Crystal record: InGa2Te3 (Cm)

The starting structure is that of GaTe (C2/m), with 1/3 of the Ga replaced by In in one ordered arrangement.

Method
Our DFT code relaxed the cell in r2SCAN+D3(BJ), with our DFT code's soft PAW datasets, plane waves to 500 eV, Gaussian smearing of 0.02 eV. That geometry also served for the hybrid HSE06+D3(BJ) (our DFT code) and the hybrid HSEsol+SOC (our DFT code). A copy was also relaxed with rVV10 (our DFT code).

Computing times, on virtual CPUs of a shared AMD EPYC server
Method | k-points | One run
r2SCAN+D3(BJ) (our DFT code) | 6×6×3 | 2 min on 2 CPUs
r2SCAN+D3(BJ) (VASP) | 6×6×3 | not given
rVV10 (our DFT code) | 6×6×3 | 2.1 min on 1 CPU
r2SCAN+rVV10 (our DFT code) | 6×6×3 | 67 s on 2 CPUs
HSEsol+SOC (our DFT code) | 4×4×2 | 3.7 min on 12 CPUs
HSE06+D3(BJ) (our DFT code) | 4×4×2 | 61 s on 4 CPUs
One run is the wall time to compute the 12-atom cell from scratch, at fixed geometry with those k-points, plus any analysis of its bands, orbitals and charges, which differs between methods. Semilocal runs correct the energies, forces and stresses of HSEsol+SOC (our DFT code) and HSE06+D3(BJ) (our DFT code) for a coarse k-mesh, and a single run's time leaves them out.

HSEsol is HSE06's screened hybrid on PBEsol in place of PBE. The HSE06+D3(BJ) k-mesh is coarse, which can put its gap about 0.05 eV off.

Properties
Property | r2SCAN+D3(BJ) | HSE06+D3(BJ) | rVV10 | HSEsol+SOC
Band gap (eV) | 1.13 | 1.46 | 0.25 | 1.30
Formation energy (eV/atom) | −0.419 | n/a | −0.315 | n/a
Volume per atom (Å³) | 32.29 | n/a | 33.14 | n/a
Bulk modulus (GPa) | n/a | n/a | 25 | n/a
Harmonic-mean electron mass (m_e) | 0.224 | 0.204 | n/a | 0.187
Harmonic-mean hole mass (m_e) | 0.33 | 0.34 | n/a | 0.30

In r2SCAN+D3(BJ) the gap is direct; the valence edge is mainly Te p.

Stability
At 0 K, rVV10 finds no imaginary vibration at the zone centre.

Structure
The crystal is monoclinic (Cm). Its primitive cell in POSCAR format:
InGa2Te3
1.0
0 -4.1573 0
-8.9246 2.0787 -0.2147
2.801 0 -10.376
Ga In Te
4 2 6
Direct
0.1422 0.2844 0.4197
0.2405 0.481 0.2961
0.7558 0.5116 0.6993
0.5655 0.131 0.0953
0.8641 0.7282 0.5771
0.4352 0.8705 0.9225
0.1534 0.3069 0.0576
0.8303 0.6607 0.9438
0.1591 0.3182 0.6711
0.8369 0.6737 0.3073
0.548 0.0959 0.3361
0.469 0.9379 0.6741